Trigonal YPd2Al from first principles

The starting structure is a calculated one from the Alexandria database (agm002328007).

Structure relaxed by r2SCAN in our DFT code. Relaxed separately: PBEsol (our DFT code).

Computing times, on virtual CPUs of a shared AMD EPYC server
Method | k-points | One run
r2SCAN (our DFT code) | 11×11×11 | 60 s on 1 CPU
PBEsol (our DFT code) | 11×11×11 | 32 s on 1 CPU
MS-B86bl (VASP) | 11×11×11 | not given
SCAN (VASP) | 11×11×11 | not given
HSE06 (our DFT code) | 9×9×9 | 50 s on 6 CPUs
HSEsol (our DFT code) | 9×9×9 | 47 s on 6 CPUs
One run is the wall time to compute the 4-atom cell from scratch, at fixed geometry with those k-points, plus any analysis of its bands, orbitals and charges, which differs between methods.

The plasma energy is the unscreened one, from the bands' slopes on the Fermi surface, which was sampled on a fine grid of its own, and not on the k-mesh. It is not the plasmon's energy, which is shifted by transitions between bands. Among metals that have been measured, Drude fits to optical data mostly come within 10% of such values for simple and noble metals. They are up to about 40% lower for transition metals and their compounds, and lower still for strongly correlated ones. The mean over directions is a root mean square. The resistivity is only the part that phonons cause in a perfect, ordered crystal, by the Boltzmann equation with harmonic phonons and no thermal expansion. In tests, half of 74 compounds measured 1.1 to 2 times r2SCAN's value, or 1.2 to 2.1 times PBEsol's, in part from their defects. A quarter measured more, carbides often several times as much, and a few about a third less than was computed. The mean over directions is the inverse of the mean conductivity, and is near a polycrystal's value.

The crystal is trigonal, R-3m (No. 166, hexagonal axes), with a = 4.383 Å, c = 13.584 Å. Its sites are Al 3b (0, 0, 1/2); Y 3a (0, 0, 0); Pd 6c (0, 0, 0.2139).

Property | Method and value
Formation energy (eV/atom) | r2SCAN gives −0.935, PBEsol gives −0.899
Volume per atom (Å³) | r2SCAN gives 18.83, PBEsol gives 18.35
Resistivity from phonons at 300 K (mean over directions), in μΩ cm | r2SCAN gives 12.5, PBEsol gives 12.2
Drude plasma energy (mean over directions), in eV | r2SCAN gives 6.29, PBEsol gives 6.16

It has no band gap in r2SCAN. It has none in HSE06 or HSEsol either.

A sample of this composition has been made, with a cell that fits P63/mmc (Gerke et al., 2016).

At 0 K, r2SCAN finds no imaginary vibration in a supercell of 256 atoms.